Relaxed structures: CuMnSb

One point defect at a time was put into CuMnSb: Sb vacancy; Cu-on-Sb antisite; O interstitial. The perfect cell has 24 atoms. Its lattice was held, and the atoms relaxed.

CuMnSb (I-4m2), spin-polarized, relaxed in PBEsol:
{"group": "I-4m2", "cell": {"a": 4.24, "c": 5.935}, "sites": [["Cu", "2d", 0, 0.5, 0.75], ["Mn", "2b", 0, 0, 0.5], ["Sb", "2a", 0, 0, 0]]}

A neutral Sb vacancy in CuMnSb (I-4m2), 24-atom cell, spin-polarized, relaxed in PBEsol:
{"group": "I-4m2", "cell": {"a": 8.481, "c": 11.869}, "sites": [["Cu", "8i", 0, 0.2485, 0.3741], ["Cu", "8i", 0, 0.2496, 0.8781], ["Mn", "2c", 0, 0.5, 0.25], ["Mn", "2d", 0, 0.5, 0.75], ["Mn", "4e", 0, 0, 0.2429], ["Mn", "8g", 0.2474, 0.2474, 0], ["Sb", "2b", 0, 0, 0.5], ["Sb", "4f", 0, 0.5, 0.0019], ["Sb", "8h", 0.249, 0.251, 0.75]]}

A neutral Cu-on-Sb antisite in CuMnSb (I-4m2), 24-atom cell, spin-polarized, relaxed in PBEsol:
{"group": "I-4m2", "cell": {"a": 8.481, "c": 11.869}, "sites": [["Cu", "2a", 0, 0, 0], ["Cu", "8i", 0, 0.2454, 0.8778], ["Cu", "8i", 0, 0.2489, 0.3759], ["Mn", "2c", 0, 0.5, 0.25], ["Mn", "2d", 0, 0.5, 0.75], ["Mn", "4e", 0, 0, 0.2414], ["Mn", "8g", 0.2405, 0.2405, 0], ["Sb", "2b", 0, 0, 0.5], ["Sb", "4f", 0, 0.5, 0.5005], ["Sb", "8h", 0.2497, 0.2503, 0.75]]}

A neutral O interstitial in CuMnSb (I-4m2), 24-atom cell, spin-polarized, relaxed in PBEsol:
25
Lattice="5.9346 -5.9967 0 -5.9346 -5.9967 0 -5.9346 0 -5.9967" pbc="T T T"
Sb -5.91 -5.965 -5.965
Sb -2.991 -3.029 -5.966
Sb -5.852 -11.938 -5.942
Sb -3.053 -9.056 -5.936
Cu -7.419 -7.495 -4.566
Cu -4.458 -10.494 -4.498
Cu -4.447 -4.498 -4.498
Cu -1.484 -7.497 -4.429
Sb -3.053 -11.933 -3.059
Sb -5.852 -9.05 -3.054
Mn -2.931 -8.986 -2.99
Sb -2.991 -5.966 -3.029
Mn -0.04 -6.005 -2.99
Sb -5.91 -3.03 -3.03
Mn -6.173 -6.231 -2.765
Mn -2.714 -2.744 -2.744
Cu -1.484 -10.426 -1.5
Cu -4.35 -7.496 -1.499
Cu 1.376 -7.496 -1.499
Cu -1.484 -4.566 -1.498
O -1.491 -1.499 -1.499
Mn 3.221 -6.251 -0.254
Mn -0.238 -2.764 -0.234
Mn -0.04 -8.987 -0.008
Mn -2.931 -6.006 -0.009
